Relaxed structures: Sr2Bi2O2Se3

Hydrostatic pressure was applied to Sr2Bi2O2Se3. The atoms and the lattice relaxed at each pressure.

Sr2Bi2O2Se3 (C2/m), relaxed in HSE06 (VASP):
{"group": "C2/m", "cell": {"a": 13.593, "b": 4.094, "c": 9.621, "beta": 123.51}, "sites": [["Bi", "4i", 0.1911, 0.5, 0.138], ["O", "4i", 0.1873, 0.5, 0.3509], ["Se", "2a", 0, 0, 0], ["Se", "4i", 0.1301, 0.5, 0.7151], ["Sr", "4i", 0.1069, 0, 0.3969]]}

Sr2Bi2O2Se3 (C2/m), relaxed in PBEsol (VASP):
{"group": "C2/m", "cell": {"a": 13.464, "b": 4.07, "c": 9.439, "beta": 123.31}, "sites": [["Bi", "4i", 0.19, 0.5, 0.1318], ["O", "4i", 0.1871, 0.5, 0.3523], ["Se", "2a", 0, 0, 0], ["Se", "4i", 0.1273, 0.5, 0.7177], ["Sr", "4i", 0.1074, 0, 0.3983]]}

Sr2Bi2O2Se3 (C2/m), at 2 GPa, relaxed in HSE06 (VASP):
{"group": "C2/m", "cell": {"a": 13.348, "b": 4.051, "c": 9.422, "beta": 123.02}, "sites": [["Bi", "4i", 0.191, 0.5, 0.1335], ["O", "4i", 0.187, 0.5, 0.3502], ["Se", "2a", 0, 0, 0], ["Se", "4i", 0.1274, 0.5, 0.7154], ["Sr", "4i", 0.1058, 0, 0.3982]]}

Sr2Bi2O2Se3 (C2/m), at 2 GPa, relaxed in PBEsol (VASP):
{"group": "C2/m", "cell": {"a": 13.246, "b": 4.027, "c": 9.271, "beta": 122.91}, "sites": [["Bi", "4i", 0.1902, 0.5, 0.1283], ["O", "4i", 0.1866, 0.5, 0.3516], ["Se", "2a", 0, 0, 0], ["Se", "4i", 0.1247, 0.5, 0.716], ["Sr", "4i", 0.1064, 0, 0.3994]]}

Sr2Bi2O2Se3 (C2/m), at 2 GPa, relaxed in r2SCAN (VASP):
{"group": "C2/m", "cell": {"a": 13.345, "b": 4.061, "c": 9.406, "beta": 122.78}, "sites": [["Bi", "4i", 0.1911, 0.5, 0.1329], ["O", "4i", 0.1869, 0.5, 0.3512], ["Se", "2a", 0, 0, 0], ["Se", "4i", 0.1262, 0.5, 0.7147], ["Sr", "4i", 0.1055, 0, 0.3988]]}

Sr2Bi2O2Se3 (C2/m), at 4 GPa, relaxed in HSE06 (VASP):
{"group": "C2/m", "cell": {"a": 13.154, "b": 4.015, "c": 9.27, "beta": 122.62}, "sites": [["Bi", "4i", 0.1912, 0.5, 0.1304], ["O", "4i", 0.1866, 0.5, 0.3497], ["Se", "2a", 0, 0, 0], ["Se", "4i", 0.1255, 0.5, 0.7145], ["Sr", "4i", 0.105, 0, 0.3993]]}

Sr2Bi2O2Se3 (C2/m), at 4 GPa, relaxed in PBEsol (VASP):
{"group": "C2/m", "cell": {"a": 13.053, "b": 3.994, "c": 9.132, "beta": 122.51}, "sites": [["Bi", "4i", 0.1905, 0.5, 0.1257], ["O", "4i", 0.186, 0.5, 0.3512], ["Se", "2a", 0, 0, 0], ["Se", "4i", 0.1228, 0.5, 0.7139], ["Sr", "4i", 0.1055, 0, 0.4006]]}

Sr2Bi2O2Se3 (C2/m), at 4 GPa, relaxed in r2SCAN (VASP):
{"group": "C2/m", "cell": {"a": 13.158, "b": 4.026, "c": 9.261, "beta": 122.41}, "sites": [["Bi", "4i", 0.1912, 0.5, 0.1299], ["O", "4i", 0.1865, 0.5, 0.3508], ["Se", "2a", 0, 0, 0], ["Se", "4i", 0.1245, 0.5, 0.7138], ["Sr", "4i", 0.1048, 0, 0.3999]]}

Sr2Bi2O2Se3 (C2/m), at 6 GPa, relaxed in HSE06 (VASP):
{"group": "C2/m", "cell": {"a": 12.98, "b": 3.983, "c": 9.144, "beta": 122.26}, "sites": [["Bi", "4i", 0.1914, 0.5, 0.128], ["O", "4i", 0.1862, 0.5, 0.3492], ["Se", "2a", 0, 0, 0], ["Se", "4i", 0.1239, 0.5, 0.7132], ["Sr", "4i", 0.1044, 0, 0.4002]]}

Sr2Bi2O2Se3 (C2/m), at 6 GPa, relaxed in PBEsol (VASP):
{"group": "C2/m", "cell": {"a": 12.89, "b": 3.965, "c": 9.016, "beta": 122.17}, "sites": [["Bi", "4i", 0.1909, 0.5, 0.1235], ["O", "4i", 0.1857, 0.5, 0.3508], ["Se", "2a", 0, 0, 0], ["Se", "4i", 0.1213, 0.5, 0.7121], ["Sr", "4i", 0.1048, 0, 0.4013]]}

Sr2Bi2O2Se3 (C2/m), at 6 GPa, relaxed in r2SCAN (VASP):
{"group": "C2/m", "cell": {"a": 12.995, "b": 3.995, "c": 9.14, "beta": 122.07}, "sites": [["Bi", "4i", 0.1914, 0.5, 0.1276], ["O", "4i", 0.1861, 0.5, 0.3504], ["Se", "2a", 0, 0, 0], ["Se", "4i", 0.1231, 0.5, 0.7127], ["Sr", "4i", 0.1042, 0, 0.4007]]}
